Relaxed structures: Ca2SnO4

In Ca2SnO4, one Sn atom in 4 was replaced by B or Y. All runs used one cell of 28 atoms, in which the atoms and the lattice relaxed.

B substituting for Sn in Ca2SnO4 (Pbam), 1 in 4, spin-polarized, relaxed in r2SCAN:
28
Lattice="0.0052 0.0309 6.6514 5.8089 0.1898 3.3309 0.2941 9.3269 0.0426" pbc="T T T"
B 0.348 0.152 1.221
O 2.232 2.842 1.675
O 0.782 8.153 1.679
O 4.592 8.928 2.902
Ca 0.61 2.854 3.348
O 1.743 5.239 3.294
Ca 5.484 6.66 3.323
Ca 2.605 7.802 3.293
Ca 3.491 1.731 3.384
O 4.333 4.266 3.407
O 1.597 0.579 3.767
Sn 0.05 0.047 4.924
O 5.324 1.366 4.995
O 2.25 2.969 5.047
Sn 3.024 4.824 5.008
O 3.869 6.673 5.005
O 1.021 7.48 5.014
O 4.342 4.264 6.604
Ca 3.46 1.761 6.66
Ca 0.559 2.975 6.664
O 1.739 5.277 6.731
Ca 5.525 6.682 6.669
Ca 2.606 7.705 6.702
O 1.194 0.531 6.761
O 4.533 8.955 7.112
O 5.116 2.102 8.323
Sn 3.076 4.706 8.333
O 3.85 6.54 8.319

B substituting for Sn in Ca2SnO4 (Pbam), 1 in 4, spin-polarized, relaxed in PBEsol:
28
Lattice="0.0071 0.0321 6.6367 5.7927 0.1875 3.3253 0.2901 9.2785 0.0445" pbc="T T T"
B 0.343 0.147 1.217
O 2.22 2.81 1.674
O 0.777 8.095 1.676
O 4.584 8.877 2.929
Ca 0.611 2.844 3.342
O 1.725 5.211 3.289
Ca 5.466 6.624 3.319
Ca 2.597 7.762 3.288
Ca 3.483 1.72 3.379
O 4.332 4.243 3.403
O 1.59 0.58 3.733
Sn 0.046 0.047 4.907
O 5.3 1.362 4.987
O 2.241 2.935 5.038
Sn 3.012 4.801 5
O 3.861 6.656 4.996
O 1.023 7.428 5.003
O 4.341 4.241 6.591
O 1.203 0.534 6.748
Ca 3.453 1.751 6.652
Ca 0.562 2.959 6.651
O 1.723 5.251 6.718
Ca 5.505 6.653 6.655
Ca 2.597 7.67 6.687
O 4.511 8.907 7.091
O 5.098 2.107 8.309
Sn 3.071 4.68 8.317
O 3.843 6.525 8.303

Y substituting for Sn in Ca2SnO4 (Pbam), 1 in 4, spin-polarized, relaxed in r2SCAN:
{"group": "C2/m", "cell": {"a": 11.536, "b": 6.636, "c": 9.705, "beta": 90.02}, "sites": [["Ca", "8j", 0.0355, 0.254, 0.3198], ["Ca", "8j", 0.2162, 0.2526, 0.82], ["O", "4i", 0.0671, 0.5, 0.8039], ["O", "4i", 0.0738, 0, 0.7929], ["O", "4i", 0.18, 0, 0.3065], ["O", "4i", 0.1828, 0.5, 0.31], ["O", "8j", 0.118, 0.2651, 0.0477], ["O", "8j", 0.137, 0.2508, 0.5476], ["Sn", "2b", 0, 0.5, 0], ["Sn", "4i", 0.2484, 0, 0.499], ["Y", "2a", 0, 0, 0]]}

Y substituting for Sn in Ca2SnO4 (Pbam), 1 in 4, spin-polarized, relaxed in PBEsol:
{"group": "C2/m", "cell": {"a": 11.495, "b": 6.617, "c": 9.665, "beta": 90.1}, "sites": [["Ca", "8j", 0.0353, 0.2528, 0.3194], ["Ca", "8j", 0.2155, 0.2516, 0.8197], ["O", "4i", 0.0675, 0.5, 0.8026], ["O", "4i", 0.0738, 0, 0.7926], ["O", "4i", 0.18, 0, 0.3048], ["O", "4i", 0.182, 0.5, 0.3083], ["O", "8j", 0.1187, 0.2642, 0.0477], ["O", "8j", 0.136, 0.2508, 0.5474], ["Sn", "2b", 0, 0.5, 0], ["Sn", "4i", 0.2485, 0, 0.4991], ["Y", "2a", 0, 0, 0]]}
